Crystal record: Hf2ZrC2N (P2/m)

This crystal was built from Hf2ZrN3 (P2/m; itself made from HfN by substitution) by replacing 66.7% of the N by C in an ordered pattern.

How was it computed?
Structure relaxed by PBEsol in the program VASP. Relaxed separately: the machine-learned potential PET-OMat-S.

Computing times, on virtual CPUs of a shared server
Method | k-points | One run
PBEsol (VASP) | 5×9×4 | 3.4 min on 1 CPU
r2SCAN (VASP) | 5×9×4 | 4.7 min on 2 CPUs
PET-OMat-S | n/a | under 1 s on 1 CPU
One run is the wall time to compute the 12-atom cell from scratch, at fixed geometry with those k-points, plus any analysis of its bands, orbitals and charges, which differs between methods.

The formation energy's elemental references include diamond-cubic C. The density of states is a broadened average over interpolated bands, and can be 20% or more from the value at the Fermi level itself.

Where are the atoms?
{"space_group": "P2/m (No. 10)", "abc_angstrom": [5.62, 3.247, 7.958], "angles": [90, 90.02, 90], "sites": [["C", "2m", 0.1697, 0, 0.3367], ["N", "2n", 0.3375, 0.5, 0.6592], ["C", "1b", 0, 0.5, 0], ["C", "1d", 0.5, 0, 0], ["Zr", "2m", 0.8343, 0, 0.1647], ["Hf", "2n", 0.3331, 0.5, 0.1661], ["Hf", "1g", 0.5, 0, 0.5], ["Hf", "1f", 0, 0.5, 0.5]]}

What is known of its stability?
At 0 K, PET-OMat-S finds no imaginary vibration in a supercell of 24 atoms. Its PBEsol energy of mixing from Hf2ZrN3 and Hf2ZrC3 in the P2/m structure is −53 meV/atom.

What does the calculation predict?
Formation energy (eV/atom): PBEsol gives −1.378, PET-OMat-S gives −1.316
Volume per atom (Å³): PBEsol gives 12.10, PET-OMat-S gives 12.43
Bulk modulus (GPa): PET-OMat-S gives 236
Density of states within 0.4 eV of E_F (states/eV per atom): PBEsol gives 0.19

It has no band gap in PBEsol, and the states at the Fermi level are mainly Hf d, Zr d and C p.